Trigonal InGa3As3Bi from first principles

This crystal was built from InGa3As3Sb (R3m; itself made from GaAs by substitution) by replacing Sb by Bi.

How was it computed?
The geometry is from r2SCAN (VASP, 450 eV cutoff) under symmetry constraints. Values from PBEsol (VASP) and the machine-learned potential MACE-MPA-0 follow a separate relaxation.

Computing times, on virtual CPUs of a shared Intel Xeon server
Method | k-points | One run
r2SCAN (VASP) | 11×11×11 | 2.6 min on 12 CPUs
PBEsol (VASP) | 11×11×11 | 2.2 min on 6 CPUs
r2SCAN-L (VASP) | 11×11×11 | 7.6 min on 8 CPUs
HSE06 (VASP) | 6×6×6 | 75 min on 16 CPUs
MACE-MPA-0 | n/a | under 1 s on 1 CPU
One run is the wall time to compute the 8-atom cell from scratch, at fixed geometry with those k-points, plus any analysis of its bands, orbitals and charges, which differs between methods.

The density of states is a broadened average over interpolated bands, and can be 20% or more from the value at the Fermi level itself.

Where are the atoms?
The crystal is trigonal (R3m). Its primitive cell in JSON:
{"lattice_angstrom": [[-4.1673, 0.0, 0.0], [2.0836, -3.609, 0.0], [2.0836, 1.203, 13.9999]], "species": ["Ga", "Ga", "Ga", "As", "As", "As", "In", "Bi"], "fractional": [[0.0171, 0.0085, 0.0256], [0.9904, 0.4952, 0.4856], [0.5034, 0.7517, 0.2551], [0.3599, 0.18, 0.5399], [0.8729, 0.4364, 0.3093], [0.3855, 0.6928, 0.0783], [0.4847, 0.2423, 0.727], [0.8861, 0.9431, 0.8292]]}

What does the calculation predict?
Formation energy (eV/atom): r2SCAN gives −0.241, PBEsol gives −0.120, MACE-MPA-0 gives −0.174
Volume per atom (Å³): r2SCAN gives 26.32, PBEsol gives 26.12, MACE-MPA-0 gives 27.12
Bulk modulus (GPa): MACE-MPA-0 gives 42
Density of states at E_F (states/eV per atom): r2SCAN gives 0.14, PBEsol gives 0.18

It has no band gap in r2SCAN.

What is known of its stability?
At 0 K, MACE-MPA-0 finds a vibration that is very soft or unstable.